Relaxed structures from a DFT study of Ag on Ge's site in Ge (Fd-3m)

They can include metastable forms and reference structures, such as a clean host or a free molecule. Learned potentials proposed many of the starting structures, and made any amorphous part.

A periodic cell (Ge54), relaxed in r2SCAN:
{"group": "C2/m", "cell": {"a": 6.952, "b": 4.014, "c": 4.014, "beta": 125.26}, "sites": [["Ge", "4i", 0.1258, 0, 0.3757]]}

A periodic cell (AgGe53, charge -3), relaxed in r2SCAN:
54
Lattice="8.5147 -8.5147 0 8.5147 0 8.5147 0 -8.5147 8.5147" pbc="T T T"
Ge 7.806 -6.374 2.065
Ge 4.967 -3.548 2.134
Ge 2.136 -0.714 2.061
Ge 9.296 -10.626 3.527
Ge 6.407 -7.73 3.524
Ge 3.55 -4.965 3.585
Ge 7.819 -9.209 4.896
Ge 10.633 -6.395 4.901
Ge 4.953 -6.423 4.979
Ge 2.094 -3.559 4.979
Ge 7.83 -3.536 4.98
Ge 4.977 -0.676 4.978
Ge 9.273 -13.497 6.417
Ge 12.079 -10.66 6.389
Ge 6.407 -10.622 6.356
Ge 3.529 -7.758 6.419
Ge 9.224 -7.803 6.369
Ge 6.363 -4.952 6.39
Ge 7.797 -12.073 7.785
Ge 4.953 -9.234 7.785
Ge 10.647 -9.225 7.793
Ge 7.8 -6.382 7.793
Ge 13.498 -6.375 7.787
Ge 10.655 -3.537 7.784
Ge 7.872 -0.65 7.843
Ge 2.059 -6.453 7.854
Ge 4.962 -3.549 7.854
Ge 12.027 -13.516 9.165
Ge 9.222 -10.652 9.226
Ge 14.936 -10.609 9.16
Ge 6.375 -7.81 9.226
Ge 12.075 -7.798 9.225
Ge 9.228 -4.956 9.224
Ag 9.22 -16.322 9.289
Ge 6.369 -13.46 9.264
Ge 3.568 -10.663 9.263
Ge 10.639 -12.097 10.633
Ge 7.804 -9.226 10.648
Ge 13.525 -9.214 10.628
Ge 4.929 -6.392 10.631
Ge 10.646 -6.381 10.647
Ge 7.813 -3.508 10.628
Ge 12.045 -16.387 12.044
Ge 14.909 -13.485 12.034
Ge 12.064 -10.634 12.034
Ge 9.156 -13.489 12.051
Ge 6.383 -10.641 12.096
Ge 9.226 -7.803 12.088
Ge 13.486 -12.061 13.454
Ge 10.656 -9.234 13.499
Ge 7.796 -6.375 13.501
Ge 14.918 -16.365 14.932
Ge 12.051 -13.497 14.872
Ge 9.182 -10.631 14.927

A periodic cell (AgGe53, charge -1), relaxed in r2SCAN:
54
Lattice="8.5147 -8.5147 0 8.5147 0 8.5147 0 -8.5147 8.5147" pbc="T T T"
Ge 4.966 -3.548 2.119
Ge 7.83 -6.419 2.236
Ge 2.11 -0.666 2.236
Ge 3.546 -4.968 3.538
Ge 9.223 -10.651 3.556
Ge 6.367 -7.809 3.563
Ge 7.795 -9.235 4.972
Ge 4.952 -6.391 4.966
Ge 10.661 -6.368 4.982
Ge 2.122 -3.563 4.964
Ge 7.808 -3.536 4.964
Ge 4.978 -0.708 4.963
Ge 9.271 -13.5 6.382
Ge 6.38 -10.652 6.396
Ge 12.074 -10.658 6.374
Ge 3.537 -7.761 6.377
Ge 9.226 -7.803 6.379
Ge 6.371 -4.953 6.375
Ge 7.827 -12.083 7.788
Ge 4.952 -9.204 7.787
Ge 10.65 -9.231 7.789
Ge 2.093 -6.438 7.838
Ge 7.8 -6.378 7.789
Ge 13.501 -6.404 7.789
Ge 4.964 -3.55 7.827
Ge 10.624 -3.522 7.792
Ge 7.833 -0.664 7.826
Ge 12.045 -13.503 9.149
Ge 14.917 -10.622 9.145
Ge 6.438 -13.532 9.214
Ge 9.231 -10.651 9.22
Ge 3.501 -10.587 9.216
Ge 6.381 -7.799 9.22
Ge 12.07 -7.81 9.219
Ge 9.22 -4.957 9.219
Ag 9.216 -16.326 9.257
Ge 10.66 -12.085 10.616
Ge 7.81 -9.221 10.628
Ge 13.505 -9.238 10.616
Ge 4.95 -6.368 10.618
Ge 10.639 -6.389 10.627
Ge 7.793 -3.519 10.613
Ge 14.907 -13.476 12.041
Ge 6.388 -10.643 12.05
Ge 12.064 -10.641 12.041
Ge 12.084 -16.306 12.082
Ge 9.235 -13.47 12.075
Ge 9.225 -7.804 12.064
Ge 13.485 -12.06 13.463
Ge 10.649 -9.228 13.483
Ge 7.802 -6.38 13.482
Ge 14.907 -16.361 14.883
Ge 12.077 -13.463 14.916
Ge 9.181 -10.629 14.89

A periodic cell (AgGe53, charge +1), relaxed in r2SCAN:
54
Lattice="8.5147 -8.5147 0 8.5147 0 8.5147 0 -8.5147 8.5147" pbc="T T T"
Ge 7.734 -6.336 2.136
Ge 2.192 -0.779 2.133
Ge 4.974 -3.547 2.158
Ge 9.22 -10.648 3.515
Ge 6.38 -7.813 3.521
Ge 3.546 -4.973 3.544
Ge 7.819 -9.217 4.936
Ge 10.642 -6.394 4.936
Ge 4.971 -6.378 4.972
Ge 2.14 -3.554 4.974
Ge 7.799 -3.541 4.974
Ge 4.974 -0.721 4.973
Ge 9.265 -13.489 6.422
Ge 6.406 -10.629 6.36
Ge 12.061 -10.639 6.381
Ge 3.553 -7.763 6.417
Ge 9.23 -7.804 6.364
Ge 6.399 -4.972 6.381
Ge 7.831 -12.036 7.789
Ge 5.001 -9.205 7.786
Ge 10.643 -9.218 7.793
Ge 7.818 -6.392 7.793
Ge 13.456 -6.397 7.79
Ge 4.969 -3.553 7.783
Ge 10.64 -3.577 7.793
Ge 2.21 -6.323 7.911
Ge 7.707 -0.803 7.905
Ge 6.369 -13.454 9.146
Ge 3.584 -10.665 9.146
Ag 9.221 -16.327 9.164
Ge 12.12 -13.431 9.233
Ge 14.843 -10.709 9.249
Ge 9.235 -10.629 9.23
Ge 6.406 -7.799 9.228
Ge 12.055 -7.81 9.229
Ge 9.225 -4.979 9.227
Ge 10.668 -12.032 10.641
Ge 7.826 -9.208 10.647
Ge 13.458 -9.239 10.647
Ge 5.001 -6.369 10.641
Ge 10.639 -6.395 10.645
Ge 7.799 -3.578 10.647
Ge 12.073 -16.308 12.022
Ge 9.247 -13.481 12.018
Ge 14.919 -13.496 12.1
Ge 6.404 -10.631 12.054
Ge 12.056 -10.631 12.103
Ge 9.233 -7.802 12.092
Ge 13.492 -12.062 13.486
Ge 10.645 -9.202 13.531
Ge 7.829 -6.393 13.531
Ge 14.912 -16.338 14.93
Ge 12.058 -13.492 14.869
Ge 9.222 -10.633 14.934

A periodic cell (AgGe53, charge -2, atomic moments summing to 0.7 μB), relaxed in r2SCAN:
54
Lattice="8.5147 -8.5147 0 8.5147 0 8.5147 0 -8.5147 8.5147" pbc="T T T"
Ge 4.966 -3.549 2.122
Ge 7.82 -6.396 2.161
Ge 2.121 -0.692 2.161
Ge 9.254 -10.642 3.549
Ge 6.386 -7.773 3.55
Ge 3.546 -4.968 3.558
Ge 7.805 -9.223 4.94
Ge 10.648 -6.381 4.946
Ge 4.953 -6.404 4.972
Ge 2.111 -3.561 4.971
Ge 7.817 -3.537 4.97
Ge 4.977 -0.696 4.969
Ge 9.272 -13.498 6.397
Ge 12.077 -10.66 6.384
Ge 6.391 -10.64 6.379
Ge 3.534 -7.759 6.396
Ge 9.225 -7.803 6.377
Ge 6.368 -4.953 6.385
Ge 7.814 -12.078 7.786
Ge 4.952 -9.217 7.785
Ge 10.649 -9.228 7.792
Ge 2.078 -6.443 7.84
Ge 7.8 -6.38 7.792
Ge 13.499 -6.391 7.785
Ge 4.964 -3.55 7.842
Ge 10.637 -3.53 7.786
Ge 7.849 -0.659 7.826
Ge 6.404 -13.497 9.237
Ge 12.036 -13.51 9.156
Ge 9.227 -10.652 9.224
Ge 3.533 -10.625 9.237
Ge 14.927 -10.614 9.152
Ge 6.377 -7.804 9.223
Ge 12.074 -7.804 9.222
Ge 9.224 -4.955 9.223
Ag 9.217 -16.327 9.267
Ge 10.651 -12.091 10.624
Ge 7.808 -9.222 10.636
Ge 13.516 -9.224 10.621
Ge 4.939 -6.379 10.623
Ge 10.642 -6.388 10.635
Ge 7.802 -3.512 10.62
Ge 14.908 -13.48 12.037
Ge 12.065 -10.636 12.037
Ge 12.068 -16.343 12.068
Ge 9.201 -13.476 12.069
Ge 6.386 -10.642 12.071
Ge 9.225 -7.804 12.077
Ge 13.486 -12.059 13.456
Ge 10.652 -9.231 13.49
Ge 7.799 -6.377 13.489
Ge 14.911 -16.362 14.903
Ge 12.066 -13.477 14.895
Ge 9.181 -10.631 14.905

A periodic cell (AgGe53, atomic moments summing to 0.6 μB), relaxed in r2SCAN:
54
Lattice="8.5147 -8.5147 0 8.5147 0 8.5147 0 -8.5147 8.5147" pbc="T T T"
Ge 4.968 -3.547 2.144
Ge 7.765 -6.372 2.203
Ge 2.154 -0.738 2.202
Ge 9.216 -10.655 3.545
Ge 6.366 -7.813 3.549
Ge 3.541 -4.971 3.541
Ge 7.802 -9.227 4.959
Ge 4.955 -6.384 4.97
Ge 10.648 -6.381 4.962
Ge 2.128 -3.562 4.973
Ge 7.801 -3.534 4.973
Ge 4.977 -0.713 4.971
Ge 9.263 -13.495 6.397
Ge 6.387 -10.647 6.379
Ge 12.066 -10.648 6.375
Ge 3.543 -7.765 6.391
Ge 9.225 -7.804 6.374
Ge 6.382 -4.963 6.376
Ge 7.826 -12.063 7.79
Ge 4.973 -9.206 7.785
Ge 10.645 -9.224 7.79
Ge 7.806 -6.383 7.791
Ge 13.477 -6.394 7.79
Ge 4.963 -3.551 7.803
Ge 10.634 -3.546 7.793
Ge 7.781 -0.719 7.847
Ge 2.13 -6.401 7.857
Ge 6.4 -13.491 9.187
Ge 12.067 -13.479 9.172
Ge 14.886 -10.655 9.182
Ge 3.542 -10.625 9.186
Ge 9.232 -10.64 9.221
Ge 6.389 -7.798 9.22
Ge 12.062 -7.808 9.22
Ge 9.221 -4.964 9.22
Ag 9.216 -16.327 9.251
Ge 10.661 -12.065 10.619
Ge 7.815 -9.215 10.631
Ge 13.483 -9.236 10.624
Ge 4.967 -6.368 10.62
Ge 10.638 -6.391 10.632
Ge 7.794 -3.542 10.623
Ge 12.078 -16.305 12.054
Ge 9.239 -13.472 12.05
Ge 14.907 -13.483 12.057
Ge 6.396 -10.633 12.052
Ge 12.059 -10.639 12.057
Ge 9.226 -7.802 12.069
Ge 13.484 -12.06 13.466
Ge 10.651 -9.213 13.491
Ge 7.813 -6.38 13.493
Ge 14.909 -16.335 14.899
Ge 12.067 -13.473 14.891
Ge 9.212 -10.627 14.903

A periodic cell (AgGe127, charge -1), relaxed in r2SCAN:
128
Lattice="11.353 -11.353 0 11.353 0 11.353 0 -11.353 11.353" pbc="T T T"
Ge 7.831 -6.415 2.125
Ge 4.941 -3.518 2.125
Ge 10.678 -9.276 2.24
Ge 2.099 -0.649 2.24
Ge 6.387 -7.811 3.542
Ge 3.542 -4.961 3.54
Ge 12.061 -13.485 3.566
Ge 9.203 -10.65 3.577
Ge 10.629 -12.076 4.984
Ge 7.787 -9.228 4.982
Ge 13.5 -9.206 4.987
Ge 4.965 -6.385 4.958
Ge 10.648 -6.373 4.976
Ge 2.124 -3.561 4.976
Ge 7.804 -3.552 4.955
Ge 4.986 -0.705 4.981
Ge 12.065 -16.319 6.389
Ge 9.217 -13.491 6.405
Ge 14.904 -13.484 6.38
Ge 6.386 -10.642 6.388
Ge 12.064 -10.642 6.379
Ge 3.547 -7.805 6.377
Ge 9.221 -7.802 6.38
Ge 6.384 -4.968 6.382
Ge 10.642 -14.913 7.812
Ge 7.795 -12.064 7.81
Ge 13.483 -12.061 7.799
Ge 4.973 -9.227 7.785
Ge 10.645 -9.222 7.798
Ge 16.332 -9.22 7.811
Ge 2.125 -6.387 7.792
Ge 7.805 -6.386 7.809
Ge 13.485 -6.37 7.812
Ge 4.965 -3.548 7.808
Ge 10.644 -3.548 7.789
Ge 7.797 -0.709 7.78
Ge 12.115 -19.171 9.217
Ge 9.23 -16.336 9.238
Ge 14.903 -16.33 9.22
Ge 6.374 -13.477 9.236
Ge 12.066 -13.483 9.222
Ge 17.746 -13.484 9.218
Ge 3.549 -10.59 9.205
Ge 9.223 -10.64 9.222
Ge 14.906 -10.645 9.223
Ge 6.378 -7.803 9.219
Ge 12.061 -7.8 9.223
Ge 9.221 -4.958 9.22
Ge 10.67 -17.771 10.636
Ge 7.807 -14.901 10.644
Ge 13.482 -14.907 10.639
Ge 10.645 -12.061 10.638
Ge 16.327 -12.063 10.64
Ge 4.942 -12.036 10.631
Ge 7.8 -9.223 10.639
Ge 13.484 -9.222 10.637
Ge 19.185 -9.25 10.63
Ge 10.643 -6.378 10.64
Ge 16.321 -6.381 10.641
Ge 13.455 -3.513 10.636
Ge 2.118 -9.256 10.661
Ge 4.976 -6.378 10.651
Ge 7.794 -3.557 10.651
Ge 10.646 -0.679 10.653
Ge 14.901 -19.164 11.997
Ge 17.739 -16.32 12.043
Ge 20.576 -13.475 11.996
Ag 12.057 -22.001 12.066
Ge 9.293 -19.231 12.064
Ge 6.386 -16.319 12.059
Ge 12.07 -16.335 12.063
Ge 9.226 -13.48 12.065
Ge 14.905 -13.486 12.059
Ge 3.48 -13.406 12.065
Ge 6.373 -10.636 12.063
Ge 12.064 -10.641 12.062
Ge 17.753 -10.649 12.063
Ge 9.22 -7.799 12.06
Ge 14.901 -7.802 12.064
Ge 12.056 -4.95 12.063
Ge 13.499 -17.765 13.463
Ge 10.651 -14.904 13.471
Ge 16.326 -14.908 13.475
Ge 7.802 -12.054 13.471
Ge 13.485 -12.064 13.477
Ge 19.179 -12.077 13.466
Ge 4.948 -9.206 13.467
Ge 10.642 -9.22 13.477
Ge 16.323 -9.23 13.47
Ge 7.801 -6.375 13.476
Ge 13.475 -6.38 13.471
Ge 10.632 -3.516 13.462
Ge 14.926 -21.985 14.933
Ge 17.737 -19.159 14.892
Ge 12.07 -19.15 14.92
Ge 9.231 -16.326 14.891
Ge 14.897 -16.326 14.891
Ge 20.585 -16.308 14.888
Ge 6.384 -13.475 14.895
Ge 12.063 -13.483 14.899
Ge 17.743 -13.479 14.891
Ge 9.223 -10.643 14.899
Ge 14.904 -10.643 14.9
Ge 12.063 -7.801 14.9
Ge 16.323 -17.736 16.314
Ge 13.484 -14.903 16.317
Ge 19.161 -14.898 16.313
Ge 10.65 -12.056 16.316
Ge 16.325 -12.064 16.317
Ge 7.804 -9.221 16.316
Ge 13.476 -9.229 16.316
Ge 10.643 -6.378 16.316
Ge 17.739 -21.995 17.739
Ge 20.583 -19.159 17.74
Ge 12.062 -16.32 17.74
Ge 17.741 -16.316 17.736
Ge 9.222 -13.485 17.724
Ge 14.896 -13.476 17.741
Ge 14.913 -19.144 17.759
Ge 12.062 -10.643 17.752
Ge 19.161 -17.737 19.157
Ge 16.32 -14.897 19.157
Ge 13.481 -12.061 19.177
Ge 10.643 -9.223 19.175
Ge 20.571 -22.049 20.551
Ge 17.754 -19.16 20.588
Ge 14.896 -16.299 20.59
Ge 12.007 -13.471 20.566

A periodic cell (AgGe127, charge +1), relaxed in r2SCAN:
128
Lattice="11.353 -11.353 0 11.353 0 11.353 0 -11.353 11.353" pbc="T T T"
Ge 10.593 -9.2 2.115
Ge 7.799 -6.378 2.134
Ge 4.975 -3.554 2.135
Ge 2.165 -0.75 2.112
Ge 12.053 -13.475 3.51
Ge 9.223 -10.654 3.516
Ge 6.383 -7.806 3.534
Ge 3.545 -4.969 3.534
Ge 10.646 -12.061 4.95
Ge 13.479 -9.227 4.949
Ge 7.8 -9.222 4.957
Ge 4.965 -6.388 4.964
Ge 10.641 -6.385 4.95
Ge 2.131 -3.552 4.956
Ge 7.81 -3.544 4.962
Ge 4.97 -0.712 4.952
Ge 12.061 -16.319 6.38
Ge 9.228 -13.479 6.374
Ge 14.899 -13.479 6.362
Ge 6.388 -10.642 6.378
Ge 12.062 -10.644 6.369
Ge 3.549 -7.802 6.388
Ge 9.227 -7.807 6.362
Ge 6.389 -4.965 6.369
Ge 10.648 -14.896 7.793
Ge 7.812 -12.057 7.791
Ge 13.484 -12.063 7.787
Ge 4.975 -9.219 7.803
Ge 10.645 -9.222 7.787
Ge 16.316 -9.225 7.79
Ge 2.134 -6.383 7.808
Ge 7.806 -6.387 7.79
Ge 13.482 -6.389 7.791
Ge 4.966 -3.547 7.789
Ge 10.637 -3.543 7.812
Ge 7.805 -0.716 7.808
Ge 9.23 -16.313 9.212
Ge 14.905 -16.315 9.218
Ge 6.396 -13.476 9.211
Ge 12.066 -13.477 9.211
Ge 17.735 -13.485 9.217
Ge 3.545 -10.603 9.249
Ge 9.23 -10.639 9.211
Ge 14.898 -10.644 9.21
Ge 6.392 -7.802 9.217
Ge 12.062 -7.808 9.21
Ge 9.222 -4.971 9.218
Ge 12.099 -19.169 9.256
Ge 10.66 -17.726 10.631
Ge 7.817 -14.891 10.636
Ge 13.486 -14.892 10.632
Ge 10.647 -12.058 10.631
Ge 16.314 -12.063 10.63
Ge 4.985 -12.045 10.628
Ge 7.815 -9.22 10.632
Ge 13.481 -9.225 10.63
Ge 19.14 -9.233 10.633
Ge 10.644 -6.392 10.631
Ge 16.311 -6.393 10.636
Ge 5.011 -6.344 10.63
Ge 7.764 -3.589 10.63
Ge 13.473 -3.563 10.635
Ge 2.21 -9.155 10.732
Ge 10.549 -0.792 10.736
Ag 12.06 -21.998 11.976
Ge 9.213 -19.145 12.015
Ge 14.974 -19.087 12.047
Ge 6.387 -16.319 12.026
Ge 3.566 -13.491 12.013
Ge 12.071 -16.31 12.059
Ge 17.74 -16.319 12.067
Ge 20.501 -13.557 12.065
Ge 9.232 -13.474 12.06
Ge 14.9 -13.477 12.059
Ge 17.729 -10.651 12.06
Ge 6.397 -10.635 12.06
Ge 12.064 -10.642 12.056
Ge 9.23 -7.805 12.059
Ge 14.895 -7.81 12.06
Ge 12.056 -4.976 12.06
Ge 13.502 -17.722 13.469
Ge 10.652 -14.892 13.474
Ge 16.317 -14.896 13.478
Ge 7.815 -12.055 13.475
Ge 13.482 -12.059 13.479
Ge 19.135 -12.08 13.478
Ge 4.987 -9.204 13.471
Ge 10.648 -9.224 13.479
Ge 16.314 -9.228 13.476
Ge 7.811 -6.387 13.478
Ge 13.477 -6.392 13.476
Ge 10.628 -3.568 13.477
Ge 14.894 -21.983 14.858
Ge 12.077 -19.172 14.852
Ge 17.753 -19.155 14.909
Ge 9.231 -16.315 14.884
Ge 14.904 -16.308 14.909
Ge 20.574 -16.332 14.911
Ge 6.393 -13.477 14.885
Ge 12.064 -13.477 14.903
Ge 17.725 -13.486 14.912
Ge 9.231 -10.642 14.904
Ge 14.898 -10.643 14.905
Ge 12.064 -7.808 14.905
Ge 16.324 -17.735 16.317
Ge 13.482 -14.889 16.328
Ge 19.157 -14.902 16.319
Ge 10.649 -12.058 16.324
Ge 16.311 -12.06 16.329
Ge 7.817 -9.225 16.327
Ge 13.481 -9.225 16.326
Ge 10.645 -6.395 16.328
Ge 17.739 -21.994 17.732
Ge 14.9 -19.159 17.722
Ge 12.067 -16.319 17.733
Ge 17.741 -16.319 17.741
Ge 9.227 -13.479 17.738
Ge 20.588 -19.168 17.761
Ge 14.892 -13.471 17.762
Ge 12.064 -10.642 17.753
Ge 19.161 -17.738 19.16
Ge 16.322 -14.898 19.16
Ge 13.475 -12.043 19.197
Ge 10.661 -9.233 19.197
Ge 20.588 -22.017 20.608
Ge 17.731 -19.159 20.563
Ge 14.899 -16.325 20.563
Ge 12.044 -13.462 20.615

A periodic cell (AgGe127, charge -2, atomic moments summing to 0.6 μB), relaxed in r2SCAN:
128
Lattice="11.353 -11.353 0 11.353 0 11.353 0 -11.353 11.353" pbc="T T T"
Ge 7.812 -6.392 2.119
Ge 4.961 -3.541 2.119
Ge 10.668 -9.249 2.168
Ge 2.11 -0.679 2.169
Ge 6.389 -7.807 3.547
Ge 3.546 -4.965 3.546
Ge 12.09 -13.483 3.554
Ge 9.22 -10.617 3.556
Ge 10.64 -12.066 4.949
Ge 7.792 -9.234 4.973
Ge 13.487 -9.219 4.953
Ge 4.965 -6.388 4.96
Ge 10.652 -6.372 4.972
Ge 2.12 -3.561 4.972
Ge 7.806 -3.548 4.959
Ge 4.983 -0.701 4.974
Ge 12.072 -16.321 6.388
Ge 9.228 -13.479 6.383
Ge 14.906 -13.486 6.379
Ge 6.385 -10.633 6.388
Ge 12.062 -10.643 6.372
Ge 3.548 -7.805 6.385
Ge 9.219 -7.801 6.379
Ge 6.385 -4.968 6.388
Ge 10.642 -14.908 7.797
Ge 7.799 -12.065 7.796
Ge 13.482 -12.061 7.793
Ge 4.967 -9.236 7.793
Ge 10.644 -9.224 7.793
Ge 16.329 -9.22 7.797
Ge 2.118 -6.387 7.794
Ge 7.806 -6.391 7.811
Ge 13.486 -6.377 7.798
Ge 10.652 -3.55 7.791
Ge 4.963 -3.547 7.81
Ge 7.801 -0.701 7.789
Ge 12.112 -19.167 9.224
Ge 9.232 -16.33 9.229
Ge 14.902 -16.333 9.223
Ge 6.377 -13.475 9.229
Ge 12.064 -13.485 9.219
Ge 17.749 -13.485 9.221
Ge 3.542 -10.595 9.221
Ge 9.221 -10.642 9.219
Ge 14.905 -10.644 9.218
Ge 6.372 -7.804 9.223
Ge 12.062 -7.801 9.218
Ge 9.22 -4.957 9.222
Ge 10.655 -17.768 10.633
Ge 7.804 -14.903 10.634
Ge 13.48 -14.908 10.638
Ge 4.939 -12.052 10.632
Ge 10.643 -12.063 10.636
Ge 16.328 -12.06 10.637
Ge 7.798 -9.226 10.638
Ge 13.484 -9.223 10.635
Ge 19.187 -9.235 10.632
Ge 10.646 -6.378 10.637
Ge 16.323 -6.382 10.633
Ge 13.47 -3.517 10.633
Ge 2.1 -9.259 10.66
Ge 4.968 -6.385 10.659
Ge 7.801 -3.552 10.656
Ge 10.666 -0.679 10.651
Ge 14.887 -19.173 12.004
Ge 17.738 -16.321 12.04
Ge 20.589 -13.468 11.998
Ag 12.058 -22.002 12.073
Ge 9.254 -19.189 12.086
Ge 6.386 -16.32 12.06
Ge 12.065 -16.338 12.06
Ge 3.518 -13.451 12.086
Ge 9.222 -13.484 12.062
Ge 14.905 -13.485 12.057
Ge 6.368 -10.641 12.06
Ge 12.063 -10.643 12.061
Ge 17.757 -10.646 12.06
Ge 9.221 -7.801 12.058
Ge 14.904 -7.802 12.061
Ge 12.06 -4.949 12.06
Ge 13.486 -17.771 13.467
Ge 10.649 -14.907 13.47
Ge 16.328 -14.907 13.473
Ge 7.799 -12.057 13.47
Ge 13.484 -12.065 13.476
Ge 19.192 -12.065 13.465
Ge 4.936 -9.22 13.468
Ge 10.641 -9.222 13.476
Ge 16.327 -9.228 13.469
Ge 7.799 -6.377 13.473
Ge 13.478 -6.379 13.469
Ge 10.641 -3.512 13.464
Ge 14.909 -22.021 14.914
Ge 12.039 -19.154 14.911
Ge 17.731 -19.165 14.884
Ge 9.226 -16.322 14.898
Ge 14.893 -16.328 14.884
Ge 20.588 -16.308 14.882
Ge 6.384 -13.48 14.899
Ge 12.061 -13.485 14.901
Ge 17.75 -13.472 14.883
Ge 9.221 -10.645 14.901
Ge 14.905 -10.641 14.9
Ge 12.065 -7.801 14.9
Ge 16.319 -17.739 16.307
Ge 13.485 -14.906 16.315
Ge 19.162 -14.897 16.306
Ge 10.649 -12.057 16.319
Ge 16.329 -12.063 16.314
Ge 7.8 -9.22 16.315
Ge 13.477 -9.23 16.318
Ge 10.643 -6.377 16.314
Ge 17.741 -22.003 17.739
Ge 14.901 -19.158 17.737
Ge 20.587 -19.164 17.738
Ge 12.057 -16.319 17.74
Ge 17.741 -16.318 17.729
Ge 9.223 -13.484 17.736
Ge 14.895 -13.473 17.738
Ge 12.063 -10.643 17.757
Ge 19.161 -17.739 19.148
Ge 16.32 -14.898 19.148
Ge 13.483 -12.064 19.18
Ge 10.642 -9.223 19.18
Ge 20.577 -22.047 20.569
Ge 17.751 -19.163 20.582
Ge 14.895 -16.306 20.583
Ge 12.011 -13.477 20.573

A periodic cell (AgGe127, atomic moments summing to 0.6 μB), relaxed in r2SCAN:
128
Lattice="11.353 -11.353 0 11.353 0 11.353 0 -11.353 11.353" pbc="T T T"
Ge 7.816 -6.395 2.133
Ge 4.96 -3.536 2.133
Ge 10.621 -9.237 2.185
Ge 2.132 -0.716 2.186
Ge 12.055 -13.486 3.549
Ge 6.387 -7.808 3.541
Ge 3.545 -4.964 3.541
Ge 9.208 -10.651 3.557
Ge 10.636 -12.068 4.973
Ge 7.79 -9.224 4.976
Ge 13.488 -9.219 4.971
Ge 4.967 -6.386 4.962
Ge 10.644 -6.38 4.965
Ge 2.128 -3.559 4.972
Ge 7.808 -3.547 4.962
Ge 4.979 -0.71 4.969
Ge 12.064 -16.32 6.387
Ge 9.221 -13.486 6.393
Ge 14.903 -13.483 6.374
Ge 6.386 -10.641 6.387
Ge 12.063 -10.643 6.379
Ge 3.551 -7.803 6.384
Ge 9.224 -7.803 6.374
Ge 6.387 -4.966 6.378
Ge 10.645 -14.906 7.804
Ge 7.804 -12.061 7.803
Ge 13.484 -12.063 7.796
Ge 4.973 -9.224 7.796
Ge 10.644 -9.221 7.796
Ge 16.326 -9.22 7.802
Ge 2.129 -6.386 7.799
Ge 7.807 -6.385 7.802
Ge 13.486 -6.379 7.804
Ge 4.966 -3.549 7.802
Ge 10.644 -3.542 7.801
Ge 7.805 -0.709 7.799
Ge 12.11 -19.167 9.236
Ge 9.23 -16.325 9.228
Ge 14.903 -16.324 9.22
Ge 6.386 -13.477 9.227
Ge 12.066 -13.481 9.22
Ge 17.743 -13.483 9.218
Ge 3.55 -10.595 9.228
Ge 9.226 -10.639 9.22
Ge 14.905 -10.646 9.216
Ge 6.384 -7.802 9.219
Ge 12.061 -7.801 9.218
Ge 9.224 -4.961 9.219
Ge 10.665 -17.748 10.635
Ge 7.81 -14.898 10.643
Ge 13.483 -14.902 10.637
Ge 10.648 -12.059 10.637
Ge 16.323 -12.062 10.637
Ge 4.963 -12.041 10.632
Ge 7.806 -9.221 10.637
Ge 13.483 -9.223 10.631
Ge 19.16 -9.237 10.635
Ge 4.988 -6.366 10.643
Ge 10.644 -6.381 10.638
Ge 16.318 -6.386 10.643
Ge 7.783 -3.569 10.641
Ge 13.468 -3.541 10.638
Ge 2.156 -9.214 10.691
Ge 10.601 -0.737 10.692
Ag 12.061 -21.997 12.045
Ge 9.251 -19.185 12.042
Ge 14.929 -19.133 12.022
Ge 6.388 -16.319 12.048
Ge 3.524 -13.451 12.042
Ge 20.543 -13.512 12.037
Ge 12.068 -16.323 12.064
Ge 17.739 -16.32 12.05
Ge 9.229 -13.477 12.062
Ge 14.904 -13.483 12.058
Ge 6.385 -10.636 12.064
Ge 12.067 -10.639 12.06
Ge 17.741 -10.648 12.065
Ge 9.224 -7.801 12.059
Ge 14.897 -7.806 12.061
Ge 12.059 -4.963 12.065
Ge 13.497 -17.746 13.466
Ge 10.65 -14.898 13.474
Ge 16.323 -14.905 13.475
Ge 7.809 -12.056 13.473
Ge 13.486 -12.062 13.477
Ge 19.156 -12.076 13.477
Ge 4.965 -9.207 13.469
Ge 10.645 -9.22 13.478
Ge 16.319 -9.225 13.475
Ge 7.804 -6.38 13.476
Ge 13.479 -6.386 13.476
Ge 10.631 -3.543 13.473
Ge 14.907 -21.987 14.897
Ge 12.071 -19.164 14.888
Ge 17.743 -19.157 14.899
Ge 9.231 -16.319 14.891
Ge 14.9 -16.32 14.898
Ge 20.578 -16.321 14.901
Ge 6.39 -13.476 14.892
Ge 12.064 -13.48 14.901
Ge 17.732 -13.483 14.902
Ge 9.227 -10.642 14.9
Ge 14.902 -10.642 14.902
Ge 12.064 -7.803 14.905
Ge 16.323 -17.736 16.316
Ge 13.483 -14.898 16.32
Ge 19.157 -14.901 16.317
Ge 10.65 -12.056 16.318
Ge 16.317 -12.063 16.325
Ge 7.81 -9.223 16.321
Ge 13.481 -9.226 16.322
Ge 10.642 -6.386 16.323
Ge 17.74 -21.994 17.737
Ge 14.906 -19.153 17.742
Ge 12.066 -16.321 17.738
Ge 17.74 -16.319 17.74
Ge 9.226 -13.479 17.732
Ge 20.585 -19.164 17.75
Ge 14.894 -13.476 17.75
Ge 12.064 -10.643 17.751
Ge 19.162 -17.738 19.159
Ge 16.322 -14.897 19.159
Ge 13.483 -12.05 19.185
Ge 10.655 -9.225 19.185
Ge 20.583 -22.024 20.584
Ge 17.743 -19.157 20.578
Ge 14.901 -16.313 20.579
Ge 12.036 -13.466 20.591
